Relaxed structures: Ga3AlN3As

In Ga3AlN3As, every Al atom was replaced by B, In or Sb. Each began in the structure of Ga3AlN3As, and the atoms and the lattice relaxed within its symmetry.

Ga3AlN3As (P3m1), relaxed in BLYP (VASP):
{"group": "P3m1", "cell": {"a": 3.443, "c": 11.534}, "sites": [["Al", "1a", 0, 0, 0.2933], ["As", "1c", "2/3", "1/3", 0.1845], ["Ga", "1a", 0, 0, 0.7388], ["Ga", "1c", "2/3", "1/3", 0.5128], ["Ga", "1c", "2/3", "1/3", 0.9645], ["N", "1a", 0, 0, 0.4575], ["N", "1a", 0, 0, 0.9131], ["N", "1c", "2/3", "1/3", 0.6856]]}

Ga3AlN3As (P3m1), relaxed in r2SCAN+SOC (our DFT code):
{"group": "P3m1", "cell": {"a": 3.351, "c": 11.245}, "sites": [["Al", "1a", 0, 0, 0.2932], ["As", "1c", "2/3", "1/3", 0.1815], ["Ga", "1a", 0, 0, 0.7386], ["Ga", "1c", "2/3", "1/3", 0.5133], ["Ga", "1c", "2/3", "1/3", 0.964], ["N", "1a", 0, 0, 0.4599], ["N", "1a", 0, 0, 0.9129], ["N", "1c", "2/3", "1/3", 0.6866]]}

Ga3AlN3As (P3m1), relaxed in SCAN+rVV10 (VASP):
{"group": "P3m1", "cell": {"a": 3.34, "c": 11.266}, "sites": [["Al", "1a", 0, 0, 0.2938], ["As", "1c", "2/3", "1/3", 0.1815], ["Ga", "1a", 0, 0, 0.7385], ["Ga", "1c", "2/3", "1/3", 0.5131], ["Ga", "1c", "2/3", "1/3", 0.9641], ["N", "1a", 0, 0, 0.4597], ["N", "1a", 0, 0, 0.9129], ["N", "1c", "2/3", "1/3", 0.6864]]}

Ga3AlN3As (P3m1), relaxed in LDA (CP2K):
{"group": "P3m1", "cell": {"a": 3.315, "c": 11.249}, "sites": [["Al", "1a", 0, 0, 0.2949], ["As", "1c", "2/3", "1/3", 0.1811], ["Ga", "1a", 0, 0, 0.7384], ["Ga", "1c", "2/3", "1/3", 0.5134], ["Ga", "1c", "2/3", "1/3", 0.9634], ["N", "1a", 0, 0, 0.4601], ["N", "1a", 0, 0, 0.9125], ["N", "1c", "2/3", "1/3", 0.6863]]}

Ga3BN3As (P3m1), relaxed in r2SCAN (our DFT code):
{"group": "P3m1", "cell": {"a": 3.229, "c": 10.66}, "sites": [["As", "1c", "2/3", "1/3", 0.2106], ["B", "1a", 0, 0, 0.2874], ["Ga", "1a", 0, 0, 0.7383], ["Ga", "1c", "2/3", "1/3", 0.4963], ["Ga", "1c", "2/3", "1/3", 0.9815], ["N", "1a", 0, 0, 0.436], ["N", "1a", 0, 0, 0.9209], ["N", "1c", "2/3", "1/3", 0.679]]}

Ga3BN3As (P3m1), relaxed in PBEsol (our DFT code):
{"group": "P3m1", "cell": {"a": 3.224, "c": 10.668}, "sites": [["As", "1c", "2/3", "1/3", 0.2106], ["B", "1a", 0, 0, 0.2878], ["Ga", "1a", 0, 0, 0.7384], ["Ga", "1c", "2/3", "1/3", 0.4964], ["Ga", "1c", "2/3", "1/3", 0.9816], ["N", "1a", 0, 0, 0.4353], ["N", "1a", 0, 0, 0.921], ["N", "1c", "2/3", "1/3", 0.6789]]}

Ga3BN3As (P3m1), relaxed in BLYP (VASP):
{"group": "P3m1", "cell": {"a": 3.306, "c": 10.927}, "sites": [["As", "1c", "2/3", "1/3", 0.2119], ["B", "1a", 0, 0, 0.2883], ["Ga", "1a", 0, 0, 0.7386], ["Ga", "1c", "2/3", "1/3", 0.4963], ["Ga", "1c", "2/3", "1/3", 0.9821], ["N", "1a", 0, 0, 0.4336], ["N", "1a", 0, 0, 0.9209], ["N", "1c", "2/3", "1/3", 0.6783]]}

Ga3BN3As (P3m1), relaxed in r2SCAN+SOC (our DFT code):
{"group": "P3m1", "cell": {"a": 3.229, "c": 10.66}, "sites": [["As", "1c", "2/3", "1/3", 0.2106], ["B", "1a", 0, 0, 0.2875], ["Ga", "1a", 0, 0, 0.7383], ["Ga", "1c", "2/3", "1/3", 0.4963], ["Ga", "1c", "2/3", "1/3", 0.9814], ["N", "1a", 0, 0, 0.436], ["N", "1a", 0, 0, 0.9209], ["N", "1c", "2/3", "1/3", 0.679]]}

Ga3BN3As (P3m1), relaxed in SCAN+rVV10 (VASP):
{"group": "P3m1", "cell": {"a": 3.226, "c": 10.65}, "sites": [["As", "1c", "2/3", "1/3", 0.2105], ["B", "1a", 0, 0, 0.2869], ["Ga", "1a", 0, 0, 0.7386], ["Ga", "1c", "2/3", "1/3", 0.4965], ["Ga", "1c", "2/3", "1/3", 0.982], ["N", "1a", 0, 0, 0.4353], ["N", "1a", 0, 0, 0.9212], ["N", "1c", "2/3", "1/3", 0.679]]}

Ga3BN3As (P3m1), relaxed in HSE06 (our DFT code):
{"group": "P3m1", "cell": {"a": 3.227, "c": 10.652}, "sites": [["As", "1c", "2/3", "1/3", 0.2111], ["B", "1a", 0, 0, 0.2879], ["Ga", "1a", 0, 0, 0.738], ["Ga", "1c", "2/3", "1/3", 0.496], ["Ga", "1c", "2/3", "1/3", 0.9811], ["N", "1a", 0, 0, 0.4361], ["N", "1a", 0, 0, 0.9208], ["N", "1c", "2/3", "1/3", 0.6789]]}

Ga3InN3As (P3m1), unstable to distortion according to a learned potential, relaxed in r2SCAN (our DFT code):
{"group": "P3m1", "cell": {"a": 3.142, "c": 14.141}, "sites": [["As", "1c", "2/3", "1/3", 0.1015], ["Ga", "1a", 0, 0, 0.7389], ["Ga", "1c", "2/3", "1/3", 0.5545], ["Ga", "1c", "2/3", "1/3", 0.9249], ["In", "1a", 0, 0, 0.3523], ["N", "1a", 0, 0, 0.5086], ["N", "1a", 0, 0, 0.8768], ["N", "1c", "2/3", "1/3", 0.6925]]}

Ga3InN3As (P3m1), unstable to distortion according to a learned potential, relaxed in PBEsol (our DFT code):
{"group": "P3m1", "cell": {"a": 3.137, "c": 13.87}, "sites": [["As", "1c", "2/3", "1/3", 0.1095], ["Ga", "1a", 0, 0, 0.7393], ["Ga", "1c", "2/3", "1/3", 0.551], ["Ga", "1c", "2/3", "1/3", 0.9291], ["In", "1a", 0, 0, 0.3449], ["N", "1a", 0, 0, 0.5043], ["N", "1a", 0, 0, 0.88], ["N", "1c", "2/3", "1/3", 0.6919]]}

Ga3InN3As (P3m1), unstable to distortion according to a learned potential, relaxed in BLYP (VASP):
{"group": "P3m1", "cell": {"a": 3.234, "c": 15.34}, "sites": [["As", "1c", "2/3", "1/3", 0.0798], ["Ga", "1a", 0, 0, 0.7377], ["Ga", "1c", "2/3", "1/3", 0.5637], ["Ga", "1c", "2/3", "1/3", 0.913], ["In", "1a", 0, 0, 0.3727], ["N", "1a", 0, 0, 0.521], ["N", "1a", 0, 0, 0.8679], ["N", "1c", "2/3", "1/3", 0.6942]]}

Ga3InN3As (P3m1), unstable to distortion according to a learned potential, relaxed in r2SCAN+SOC (our DFT code):
{"group": "P3m1", "cell": {"a": 3.142, "c": 14.143}, "sites": [["As", "1c", "2/3", "1/3", 0.1014], ["Ga", "1a", 0, 0, 0.7389], ["Ga", "1c", "2/3", "1/3", 0.5545], ["Ga", "1c", "2/3", "1/3", 0.9248], ["In", "1a", 0, 0, 0.3524], ["N", "1a", 0, 0, 0.5087], ["N", "1a", 0, 0, 0.8768], ["N", "1c", "2/3", "1/3", 0.6925]]}

Ga3InN3As (P3m1), unstable to distortion according to a learned potential, relaxed in HSE06 (our DFT code):
{"group": "P3m1", "cell": {"a": 3.144, "c": 14.121}, "sites": [["As", "1c", "2/3", "1/3", 0.1022], ["Ga", "1a", 0, 0, 0.7387], ["Ga", "1c", "2/3", "1/3", 0.5543], ["Ga", "1c", "2/3", "1/3", 0.9245], ["In", "1a", 0, 0, 0.3523], ["N", "1a", 0, 0, 0.5084], ["N", "1a", 0, 0, 0.877], ["N", "1c", "2/3", "1/3", 0.6926]]}

Ga3SbN3As (P3m1), unstable to distortion according to a learned potential, relaxed in r2SCAN (our DFT code):
{"group": "P3m1", "cell": {"a": 3.173, "c": 13.593}, "sites": [["As", "1c", "2/3", "1/3", 0.1147], ["Ga", "1a", 0, 0, 0.7406], ["Ga", "1c", "2/3", "1/3", 0.5489], ["Ga", "1c", "2/3", "1/3", 0.9336], ["N", "1a", 0, 0, 0.4993], ["N", "1a", 0, 0, 0.8823], ["N", "1c", "2/3", "1/3", 0.6908], ["Sb", "1a", 0, 0, 0.3397]]}

Ga3SbN3As (P3m1), unstable to distortion according to a learned potential, relaxed in PBEsol (our DFT code):
{"group": "P3m1", "cell": {"a": 3.162, "c": 13.405}, "sites": [["As", "1c", "2/3", "1/3", 0.121], ["Ga", "1a", 0, 0, 0.7409], ["Ga", "1c", "2/3", "1/3", 0.5462], ["Ga", "1c", "2/3", "1/3", 0.9368], ["N", "1a", 0, 0, 0.4962], ["N", "1a", 0, 0, 0.885], ["N", "1c", "2/3", "1/3", 0.6906], ["Sb", "1a", 0, 0, 0.3334]]}

Ga3SbN3As (P3m1), unstable to distortion according to a learned potential, relaxed in BLYP (VASP):
{"group": "P3m1", "cell": {"a": 3.261, "c": 14.139}, "sites": [["As", "1c", "2/3", "1/3", 0.109], ["Ga", "1a", 0, 0, 0.7403], ["Ga", "1c", "2/3", "1/3", 0.5516], ["Ga", "1c", "2/3", "1/3", 0.9302], ["N", "1a", 0, 0, 0.5024], ["N", "1a", 0, 0, 0.8796], ["N", "1c", "2/3", "1/3", 0.6911], ["Sb", "1a", 0, 0, 0.3459]]}

Ga3SbN3As (P3m1), unstable to distortion according to a learned potential, relaxed in r2SCAN+SOC (our DFT code):
{"group": "P3m1", "cell": {"a": 3.172, "c": 13.588}, "sites": [["As", "1c", "2/3", "1/3", 0.1149], ["Ga", "1a", 0, 0, 0.7406], ["Ga", "1c", "2/3", "1/3", 0.5488], ["Ga", "1c", "2/3", "1/3", 0.9337], ["N", "1a", 0, 0, 0.4993], ["N", "1a", 0, 0, 0.8824], ["N", "1c", "2/3", "1/3", 0.6908], ["Sb", "1a", 0, 0, 0.3395]]}

Ga3SbN3As (P3m1), unstable to distortion according to a learned potential, relaxed in SCAN+rVV10 (VASP):
{"group": "P3m1", "cell": {"a": 3.162, "c": 13.501}, "sites": [["As", "1c", "2/3", "1/3", 0.117], ["Ga", "1a", 0, 0, 0.7412], ["Ga", "1c", "2/3", "1/3", 0.5478], ["Ga", "1c", "2/3", "1/3", 0.935], ["N", "1a", 0, 0, 0.4979], ["N", "1a", 0, 0, 0.8836], ["N", "1c", "2/3", "1/3", 0.6909], ["Sb", "1a", 0, 0, 0.3366]]}

Ga3SbN3As (P3m1), unstable to distortion according to a learned potential, relaxed in HSE06 (our DFT code):
{"group": "P3m1", "cell": {"a": 3.172, "c": 13.429}, "sites": [["As", "1c", "2/3", "1/3", 0.12], ["Ga", "1a", 0, 0, 0.7406], ["Ga", "1c", "2/3", "1/3", 0.5467], ["Ga", "1c", "2/3", "1/3", 0.9356], ["N", "1a", 0, 0, 0.4969], ["N", "1a", 0, 0, 0.8843], ["N", "1c", "2/3", "1/3", 0.6906], ["Sb", "1a", 0, 0, 0.3354]]}

Ga3SbN3As (P3m1), unstable to distortion according to a learned potential, relaxed in LDA (CP2K):
{"group": "P3m1", "cell": {"a": 3.149, "c": 13.386}, "sites": [["As", "1c", "2/3", "1/3", 0.1196], ["Ga", "1a", 0, 0, 0.741], ["Ga", "1c", "2/3", "1/3", 0.5468], ["Ga", "1c", "2/3", "1/3", 0.9365], ["N", "1a", 0, 0, 0.4968], ["N", "1a", 0, 0, 0.8847], ["N", "1c", "2/3", "1/3", 0.6908], ["Sb", "1a", 0, 0, 0.3338]]}

Ga3SbN3As (P3m1), held on the lattice of Ga3AlN3As, relaxed in r2SCAN (our DFT code):
{"group": "P3m1", "cell": {"a": 3.351, "c": 11.245}, "sites": [["As", "1c", "2/3", "1/3", 0.1375], ["Ga", "1a", 0, 0, 0.7254], ["Ga", "1c", "2/3", "1/3", 0.5384], ["Ga", "1c", "2/3", "1/3", 0.9156], ["N", "1a", 0, 0, 0.5274], ["N", "1a", 0, 0, 0.9048], ["N", "1c", "2/3", "1/3", 0.7161], ["Sb", "1a", 0, 0, 0.2849]]}

Ga3SbN3As (P3m1), held on the lattice of Ga3AlN3As, relaxed in PBEsol (our DFT code) (doubtful: this method may have relaxed the cell to another structure than the given one):
{"group": "P3m1", "cell": {"a": 3.329, "c": 11.352}, "sites": [["As", "1c", "2/3", "1/3", 0.1404], ["Ga", "1a", 0, 0, 0.7312], ["Ga", "1c", "2/3", "1/3", 0.5341], ["Ga", "1c", "2/3", "1/3", 0.9313], ["N", "1a", 0, 0, 0.5063], ["N", "1a", 0, 0, 0.9015], ["N", "1c", "2/3", "1/3", 0.7036], ["Sb", "1a", 0, 0, 0.3017]]}

Ga3SbN3As (P3m1), held on the lattice of Ga3AlN3As, relaxed in BLYP (VASP):
{"group": "P3m1", "cell": {"a": 3.443, "c": 11.534}, "sites": [["As", "1c", "2/3", "1/3", 0.1384], ["Ga", "1a", 0, 0, 0.7252], ["Ga", "1c", "2/3", "1/3", 0.5388], ["Ga", "1c", "2/3", "1/3", 0.9161], ["N", "1a", 0, 0, 0.5275], ["N", "1a", 0, 0, 0.9037], ["N", "1c", "2/3", "1/3", 0.7156], ["Sb", "1a", 0, 0, 0.2847]]}

Ga3SbN3As (P3m1), held on the lattice of Ga3AlN3As, relaxed in r2SCAN+SOC (our DFT code):
{"group": "P3m1", "cell": {"a": 3.351, "c": 11.245}, "sites": [["As", "1c", "2/3", "1/3", 0.1373], ["Ga", "1a", 0, 0, 0.7253], ["Ga", "1c", "2/3", "1/3", 0.5384], ["Ga", "1c", "2/3", "1/3", 0.9154], ["N", "1a", 0, 0, 0.5275], ["N", "1a", 0, 0, 0.9048], ["N", "1c", "2/3", "1/3", 0.7161], ["Sb", "1a", 0, 0, 0.285]]}

Ga3SbN3As (P3m1), held on the lattice of Ga3AlN3As, relaxed in SCAN+rVV10 (VASP) (doubtful: this method may have relaxed the cell to another structure than the given one):
{"group": "P3m1", "cell": {"a": 3.34, "c": 11.266}, "sites": [["As", "1c", "2/3", "1/3", 0.1374], ["Ga", "1a", 0, 0, 0.7278], ["Ga", "1c", "2/3", "1/3", 0.5366], ["Ga", "1c", "2/3", "1/3", 0.9224], ["N", "1a", 0, 0, 0.5177], ["N", "1a", 0, 0, 0.9026], ["N", "1c", "2/3", "1/3", 0.7104], ["Sb", "1a", 0, 0, 0.2951]]}

Ga3SbN3As (P3m1), held on the lattice of Ga3AlN3As, relaxed in HSE06 (our DFT code):
{"group": "P3m1", "cell": {"a": 3.353, "c": 11.21}, "sites": [["As", "1c", "2/3", "1/3", 0.1375], ["Ga", "1a", 0, 0, 0.725], ["Ga", "1c", "2/3", "1/3", 0.5387], ["Ga", "1c", "2/3", "1/3", 0.9132], ["N", "1a", 0, 0, 0.5283], ["N", "1a", 0, 0, 0.9056], ["N", "1c", "2/3", "1/3", 0.7169], ["Sb", "1a", 0, 0, 0.2848]]}
